Computed properties of La2PtCuGe2 (P-6m2)

This crystal was built from La2NiCuGe2 (P-6m2) by replacing Ni by Pt.

The geometry is from r2SCAN (our DFT code, 500 eV cutoff) under symmetry constraints. Values from the hybrid HSE06 (our DFT code) follow a separate relaxation.

Computing times, on virtual CPUs of a shared AMD EPYC server
Method | k-points | One run
r2SCAN (our DFT code) | 10×10×5 | 59 s on 1 CPU
LAK (VASP) | 10×10×5 | not given
HSE06 (our DFT code) | 8×8×4 | 77 s on 4 CPUs
HISS+SOC (our DFT code) | 8×8×4 | 3.1 min on 16 CPUs
One run is the wall time to compute the 6-atom cell from scratch, at fixed geometry with those k-points, plus any analysis of its bands, orbitals and charges, which differs between methods.

The plasma energy is the unscreened one, from the bands' slopes on the Fermi surface, which was sampled on a fine grid of its own, and not on the k-mesh. It is not the plasmon's energy, which is shifted by transitions between bands. Among metals that have been measured, Drude fits to optical data mostly come within 10% of such values for simple and noble metals. They are up to about 40% lower for transition metals and their compounds, and lower still for strongly correlated ones. The mean over directions is a root mean square, and can be far from the value in any one direction: here the values in the basal plane and along c differ by a factor of up to 4.4. Spin-orbit coupling can matter with Pt: in tests on metals with 5d elements, it lowered the plasma energy by 5% typically and 17% at most. The resistivity is only the part that phonons cause in a perfect, ordered crystal, by the Boltzmann equation with harmonic phonons and no thermal expansion. In tests, half of 74 compounds measured 1.1 to 2 times r2SCAN's value, or 1.2 to 2.1 times PBEsol's, in part from their defects. A quarter measured more, carbides often several times as much, and a few about a third less than was computed. Spin-orbit coupling is left out, and can matter with Pt: in tests with Ta, W, Re, Ir and Pt, leaving it out put the resistivity 4 to 36% low. With a mean free path under about 3 nm a real metal's resistivity begins to saturate. That is left out, and may be why PBEsol puts titanium's and vanadium's about 25% high. Vanadium's is 60% high in r2SCAN, which makes its coupling too strong. The mean over directions is the inverse of the mean conductivity, and is near a polycrystal's value. HSE06 tends to make a metal's bands too wide and its moments too large, so a GGA is often nearer to measurement.

Hexagonal, P-6m2 (No. 187), with a = 4.298 Å, c = 8.510 Å
Pt 1c (1/3, 2/3, 0)
Cu 1f (2/3, 1/3, 1/2)
Ge 1d (1/3, 2/3, 1/2), 1e (2/3, 1/3, 0)
La 2g (0, 0, 0.249)

Property | r2SCAN | HSE06
Formation energy (eV/atom) | −0.961 | −0.985
Volume per atom (Å³) | 22.69 | 22.76
Resistivity from phonons at 300 K (mean over directions), in μΩ cm | 64.1 | n/a
Drude plasma energy (mean over directions), in eV | 3.03 | n/a

It has no band gap in r2SCAN. It has none in HSE06 or HISS+SOC either. PBEsol in our DFT code disagrees on the resistivity from phonons at 300 K (mean over directions), giving 107.7 μΩ cm.

At 0 K, r2SCAN finds no imaginary vibration in a supercell of 192 atoms, though the machine-learned potential PET-OMat-S finds it unstable, with imaginary vibration at the zone centre (down to 46i cm⁻¹).